Relaxed structures: La4Ti3O12

In La4Ti3O12, one La atom in 8 (6-fold site) was replaced by K, Cd or Sn. All runs used one cell of 38 atoms, in which the atoms and the lattice relaxed.

Cd substituting for La (6-fold site) in La4Ti3O12 (R-3), 1 in 8, spin-polarized, relaxed in r2SCAN:
38
Lattice="2.7711 -4.7996 0 5.5421 0 0 0 3.1997 17.5476" pbc="T T T"
Ti 0 0 0.004
O 2.447 -3.188 1.032
O 4.309 -1.086 1.032
O 1.557 -0.525 1.032
La 5.542 -3.2 1.212
Ti 2.771 -1.6 2.37
O 3.966 -2.758 3.182
O 6.712 -2.055 3.182
O 3.177 0.014 3.182
La 5.542 0 3.725
Cd 5.542 -3.2 4.984
O 7.749 -3.214 5.616
O 4.451 -1.282 5.616
O 1.656 -0.304 5.616
Ti 2.771 -1.6 6.369
La 5.542 0 7.553
O 3.947 -2.674 7.784
O 6.795 -2.081 7.784
O 3.114 -0.044 7.784
Ti 5.542 -3.2 8.735
O 5.232 -1.609 9.892
O 1.548 0.536 9.892
O 4.304 1.073 9.892
La 2.771 -1.6 9.962
Ti 5.542 0 11.163
O 6.772 -1.127 12.004
O 3.951 -0.502 12.004
O 0.361 1.629 12.004
La 2.771 1.6 12.281
La 2.771 -1.6 14.02
O 5.179 -1.63 14.314
O 1.593 0.501 14.314
O 4.312 1.129 14.314
Ti 5.542 0 15.145
La 2.771 1.6 16.334
O 6.775 -1.075 16.433
O 3.995 -0.53 16.433
O 5.857 1.605 16.433

Cd substituting for La (6-fold site) in La4Ti3O12 (R-3), 1 in 8, spin-polarized, relaxed in PBEsol:
38
Lattice="2.7552 -4.7721 0 5.5104 0 0 0 3.1814 17.3881" pbc="T T T"
O 2.427 -3.163 1.014
O 4.281 -1.089 1.014
O 1.557 -0.52 1.014
La 5.51 -3.181 1.2
Ti 2.755 -1.591 2.344
O 3.945 -2.755 3.149
O 6.662 -2.039 3.149
O 3.169 0.022 3.149
La 5.51 0 3.708
Cd 5.51 -3.181 4.949
O 7.701 -3.207 5.568
O 4.437 -1.272 5.568
O 1.638 -0.293 5.568
Ti 2.755 -1.591 6.319
La 5.51 0 7.497
O 3.915 -2.66 7.719
O 6.76 -2.06 7.719
O 3.102 -0.052 7.719
Ti 5.51 -3.181 8.657
O 5.197 -1.597 9.812
O 1.54 0.527 9.812
O 4.284 1.07 9.812
La 2.755 -1.591 9.877
Ti 5.51 0 11.067
O 6.739 -1.13 11.907
O 3.917 -0.499 11.907
O 0.364 1.629 11.907
La 2.755 1.591 12.163
La 2.755 -1.591 13.889
O 5.146 -1.632 14.172
O 1.595 0.5 14.172
O 4.279 1.131 14.172
Ti 5.51 0 14.996
La 2.755 1.591 16.176
O 6.732 -1.07 16.273
O 3.973 -0.523 16.273
O 5.826 1.593 16.273
Ti 2.755 -1.591 17.385

Sn substituting for La (6-fold site) in La4Ti3O12 (R-3), 1 in 8, spin-polarized, relaxed in r2SCAN:
38
Lattice="2.7688 -4.7957 0 5.5376 0 0 0 3.1971 17.4811" pbc="T T T"
Ti 5.538 0 0.008
O 2.457 -3.192 1.135
O 4.305 -1.072 1.135
O 1.545 -0.532 1.135
La 5.538 -3.197 1.161
Ti 2.769 -1.599 2.377
O 4.015 -2.748 3.242
O 6.688 -2.103 3.242
O 3.141 0.055 3.242
La 5.538 0 3.592
Sn 5.538 -3.197 4.856
O 7.719 -3.212 5.529
O 4.46 -1.3 5.529
O 1.665 -0.283 5.529
Ti 2.769 -1.599 6.356
La 5.538 0 7.527
O 3.93 -2.679 7.713
O 6.79 -2.064 7.713
O 3.124 -0.053 7.713
Ti 5.538 -3.197 8.667
O 5.221 -1.612 9.833
O 1.554 0.532 9.833
O 4.3 1.08 9.833
La 2.769 -1.599 9.892
Ti 5.538 0 11.099
O 6.762 -1.129 11.955
O 3.947 -0.496 11.955
O 0.366 1.625 11.955
La 2.769 1.599 12.157
La 2.769 -1.599 13.886
O 5.177 -1.627 14.297
O 1.589 0.502 14.297
O 4.308 1.126 14.297
Ti 5.538 0 15.088
La 2.769 1.599 16.257
O 6.763 -1.067 16.455
O 4.001 -0.528 16.455
O 5.849 1.595 16.455

Sn substituting for La (6-fold site) in La4Ti3O12 (R-3), 1 in 8, spin-polarized, relaxed in PBEsol:
38
Lattice="2.7542 -4.7703 0 5.5083 0 0 0 3.1802 17.3233" pbc="T T T"
Ti 0 0 0.003
O 2.435 -3.174 1.112
La 5.508 -3.18 1.148
O 4.285 -1.074 1.112
O 1.542 -0.522 1.112
Ti 2.754 -1.59 2.352
O 3.99 -2.745 3.206
O 6.644 -2.083 3.206
O 3.136 0.058 3.206
La 5.508 0 3.556
Sn 5.508 -3.18 4.841
O 7.68 -3.208 5.485
O 4.446 -1.286 5.485
O 1.644 -0.277 5.485
Ti 2.754 -1.59 6.31
La 5.508 0 7.47
O 3.903 -2.667 7.644
O 6.755 -2.047 7.644
O 3.112 -0.056 7.644
Ti 5.508 -3.18 8.601
O 5.188 -1.6 9.748
O 1.546 0.522 9.748
O 4.283 1.078 9.748
La 2.754 -1.59 9.817
Ti 5.508 0 11.011
O 6.732 -1.133 11.855
O 3.915 -0.493 11.855
O 0.37 1.626 11.855
La 2.754 1.59 12.065
La 2.754 -1.59 13.777
O 5.143 -1.629 14.154
O 1.593 0.499 14.154
O 4.28 1.131 14.154
Ti 5.508 0 14.943
La 2.754 1.59 16.106
O 6.719 -1.066 16.29
O 3.979 -0.516 16.29
O 5.826 1.582 16.29

Sn substituting for La (6-fold site) in La4Ti3O12 (R-3), 1 in 8, spin-polarized, relaxed in HSE06:
38
Lattice="2.7603 -4.781 0 5.5206 0 0 0 3.1873 17.4547" pbc="T T T"
Ti 5.521 0 0.007
O 2.443 -3.183 1.131
O 4.295 -1.074 1.131
O 1.543 -0.524 1.131
La 5.521 -3.187 1.161
Ti 2.76 -1.594 2.364
O 3.994 -2.741 3.229
O 6.67 -2.089 3.229
O 3.137 0.049 3.229
La 5.521 0 3.595
Sn 5.521 -3.187 4.844
O 7.705 -3.197 5.528
O 4.437 -1.291 5.528
O 1.66 -0.293 5.528
Ti 2.76 -1.594 6.35
La 5.521 0 7.512
O 3.918 -2.674 7.708
O 6.766 -2.056 7.708
O 3.117 -0.05 7.708
Ti 5.521 -3.187 8.655
O 5.2 -1.609 9.818
O 1.554 0.527 9.818
O 4.287 1.082 9.818
La 2.76 -1.594 9.874
Ti 5.521 0 11.076
O 6.734 -1.13 11.928
O 3.936 -0.486 11.928
O 0.372 1.615 11.928
La 2.76 1.594 12.133
La 2.76 -1.594 13.849
O 5.152 -1.616 14.284
O 1.584 0.489 14.284
O 4.305 1.128 14.284
Ti 5.521 0 15.072
La 2.76 1.594 16.227
O 6.74 -1.07 16.438
O 3.984 -0.521 16.438
O 5.838 1.591 16.438

Sn substituting for La (6-fold site) in La4Ti3O12 (R-3), 1 in 8, spin-polarized, relaxed in HISS:
38
Lattice="2.7517 -4.7662 0 5.5035 0 0 0 3.1774 17.3916" pbc="T T T"
Ti 5.503 0 0.012
O 2.452 -3.173 1.132
O 4.273 -1.056 1.132
O 1.53 -0.538 1.132
La 5.503 -3.177 1.159
Ti 2.752 -1.589 2.363
O 3.993 -2.718 3.224
O 6.656 -2.099 3.224
O 3.109 0.051 3.224
La 5.503 0 3.591
Sn 5.503 -3.177 4.817
O 7.685 -3.185 5.502
O 4.419 -1.285 5.502
O 1.655 -0.297 5.502
Ti 2.752 -1.589 6.322
La 5.503 0 7.478
O 3.912 -2.655 7.675
O 6.752 -2.061 7.675
O 3.095 -0.051 7.675
Ti 5.503 -3.177 8.618
La 2.752 -1.589 9.837
O 5.199 -1.604 9.778
O 1.542 0.538 9.778
O 4.267 1.066 9.778
Ti 5.503 0 11.031
O 6.72 -1.112 11.883
O 3.932 -0.498 11.883
O 0.355 1.61 11.883
La 2.752 1.589 12.098
La 2.752 -1.589 13.799
O 5.154 -1.611 14.234
O 1.57 0.503 14.234
O 4.283 1.108 14.234
Ti 5.503 0 15.019
La 2.752 1.589 16.172
O 6.729 -1.052 16.381
O 3.98 -0.535 16.381
O 5.802 1.587 16.381
